Relaxed structures: CoCu

In CoCu, every Cu atom was replaced by Ru or Ag. Each began in the structure of CoCu, and the atoms and the lattice relaxed within its symmetry.

CoRu (P2/m), spin-polarized, relaxed in PBEsol (VASP):
{"group": "P2/m", "cell": {"a": 4.385, "b": 2.569, "c": 8.473, "beta": 99.92}, "sites": [["Co", "1b", 0, 0.5, 0], ["Co", "1c", 0, 0, 0.5], ["Co", "2n", 0.2528, 0.5, 0.7499], ["Ru", "1d", 0.5, 0, 0], ["Ru", "1h", 0.5, 0.5, 0.5], ["Ru", "2m", 0.2357, 0, 0.2477]]}

CoAg (P2/m), held on the lattice of CoCu, spin-polarized, relaxed in PBEsol (VASP):
{"group": "P2/m", "cell": {"a": 4.393, "b": 2.444, "c": 8.201, "beta": 98.9}, "sites": [["Ag", "1d", 0.5, 0, 0], ["Ag", "1h", 0.5, 0.5, 0.5], ["Ag", "2m", 0.2416, 0, 0.2459], ["Co", "1b", 0, 0.5, 0], ["Co", "1c", 0, 0, 0.5], ["Co", "2n", 0.2343, 0.5, 0.743]]}
